Crystal record: HfTiNi3CuGa2 (P3m1)

HfTiNi3CuGa2 was modelled from Hf2Ni3CuGa2 (P3m1) by making a 1 + 1 superlattice of Hf and Ti (0001) planes.

VASP relaxed the cell in r2SCAN, with PBE PAW potentials (Ti_sv, Ni, Cu, Ga_d, Hf_pv), a 500 eV cutoff, Gaussian smearing of 0.1 eV. That geometry also served for r2SCAN-L (VASP). A copy was also relaxed with PBEsol (GPAW) and the machine-learned potential PET-OMat-S.

Computing times, on virtual CPUs of a shared Intel Xeon server
Method | k-points | One run
r2SCAN (VASP) | 12×12×5 | not given
r2SCAN (GPAW) | 12×12×5 | 4.7 min on 8 CPUs
PBEsol (GPAW) | 12×12×5 | 2 min on 6 CPUs
r2SCAN-L (VASP) | 12×12×5 | not given
LAK (VASP) | 12×12×5 | not given
PET-OMat-S | n/a | under 1 s on 1 CPU
One run is the wall time to compute the 8-atom cell from scratch, at fixed geometry with those k-points, plus any analysis of its bands, orbitals and charges, which differs between methods.

The properties listed below are for a state with no moment on Ni. r2SCAN-L is an orbital-free form of r2SCAN, which takes the density's Laplacian in place of the kinetic energy density. The density of states is a broadened average over interpolated bands, and can be 20% or more from the value at the Fermi level itself.

The crystal is trigonal (P3m1). Its primitive cell in extended XYZ format, in Å:
8
Lattice="4.0353 0 0 -2.0177 3.4947 0 0 0 7.8009" pbc="T T T"
Ni 0 0 2.523
Ni 0 0 5.185
Ni 2.018 1.165 1.158
Cu 2.018 1.165 6.507
Ga 0 2.33 1.79
Ga 0 2.33 5.769
Ti 0 0 0.015
Hf 2.018 1.165 3.803

Formation energy (eV/atom): r2SCAN gives −0.514, PBEsol gives −0.516, PET-OMat-S gives −0.480
Volume per atom (Å³): r2SCAN gives 13.75, PBEsol gives 13.67, PET-OMat-S gives 14.10
Bulk modulus (GPa): PET-OMat-S gives 147
Density of states within 0.4 eV of E_F (states/eV per atom): r2SCAN gives 0.50, PBEsol gives 0.57, r2SCAN-L gives 0.55

It has no band gap in r2SCAN, and the states at the Fermi level are mainly Ni d and Ti d.

At 0 K, PET-OMat-S finds no imaginary vibration in a supercell of 32 atoms.